Relaxed structures: YSeF

In YSeF, one Se atom in 8 was replaced by P or S. All runs used one cell of 24 atoms, in which the atoms and the lattice relaxed.

YSeF (Pnma), relaxed in PBEsol (GPAW):
{"group": "Pnma", "cell": {"a": 11.361, "b": 4.046, "c": 5.555}, "sites": [["F", "4c", 0.0577, 0.75, 0.0148], ["Se", "4c", 0.1681, 0.25, 0.5079], ["Y", "4c", 0.146, 0.25, 0.008]]}

P substituting for Se in YSeF (Pnma), 1 in 8, spin-polarized, relaxed in PBEsol (GPAW):
24
Lattice="0.0067 4.044 5.5546 0.0067 -4.044 5.5546 11.319 0 0.014" pbc="T T T"
F 6.322 -1.008 2.731
Se 9.436 -1.005 2.749
Y 3.989 -1.029 2.817
P 1.957 1.011 2.82
F 4.97 1.011 2.833
Y 7.299 1.011 2.752
Se 7.557 -3.033 5.527
F 10.665 -3.033 5.52
Y 9.673 -1.011 5.525
Se 7.557 1.011 5.531
F 10.667 1.011 5.454
Y 9.673 3.033 5.525
Y 1.663 -3.033 5.635
F 0.66 -1.01 5.634
Se 3.793 -1.011 5.594
Y 1.664 1.011 5.561
F 0.66 3.032 5.634
Se 3.793 3.033 5.594
F 6.329 -1.014 8.286
Se 9.443 -1.017 8.304
Y 7.328 1.011 8.307
Y 3.995 -0.993 8.372
Se 1.882 1.011 8.374
F 5.017 1.011 8.398

S substituting for Se in YSeF (Pnma), 1 in 8, relaxed in PBEsol (GPAW):
24
Lattice="0.0073 4.0375 5.5255 0.0073 -4.0375 5.5255 11.3595 0 0.0153" pbc="T T T"
F 6.323 -1.011 2.669
Se 9.444 -1.016 2.716
Y 7.329 1.009 2.718
Y 4 -1.003 2.822
S 2.04 1.009 2.824
F 5.03 1.009 2.879
F 10.726 1.009 5.354
Se 7.599 -3.028 5.48
F 10.72 -3.028 5.483
Y 9.71 -1.008 5.477
Y 1.673 1.009 5.521
Se 7.602 1.009 5.482
Y 9.71 3.027 5.477
F 0.667 -1.006 5.648
Se 3.775 -1.011 5.585
F 0.667 3.024 5.648
Se 3.775 3.03 5.585
Y 1.668 -3.028 5.656
F 6.331 -1.008 8.194
Se 9.452 -1.003 8.241
Y 7.328 1.009 8.244
Y 4.007 -1.016 8.348
Se 1.895 1.009 8.351
F 5.017 1.009 8.393

S substituting for Se in YSeF (Pnma), 1 in 8, relaxed in r2SCAN (VASP) (doubtful):
24
Lattice="0.0021 4.0851 5.574 0.0021 -4.0851 5.574 11.45 0 0.0046" pbc="T T T"
F 6.373 -1.023 2.748
Y 4.031 -1.015 2.818
Se 9.521 -1.026 2.761
S 2.048 1.021 2.817
F 5.068 1.021 2.834
Y 7.386 1.021 2.761
Se 7.653 -3.064 5.548
Y 9.781 -1.021 5.547
Y 1.679 1.021 5.54
Se 7.653 1.021 5.549
F 10.802 1.021 5.473
Y 9.781 3.063 5.547
F 10.799 -3.064 5.587
F 0.666 -1.02 5.621
Se 3.8 -1.022 5.604
F 0.666 3.063 5.621
Se 3.8 3.065 5.604
Y 1.677 -3.064 5.671
F 6.375 -1.02 8.322
Se 9.523 -1.017 8.335
Y 7.38 1.021 8.335
Y 4.033 -1.027 8.392
Se 1.904 1.021 8.392
F 5.052 1.021 8.405
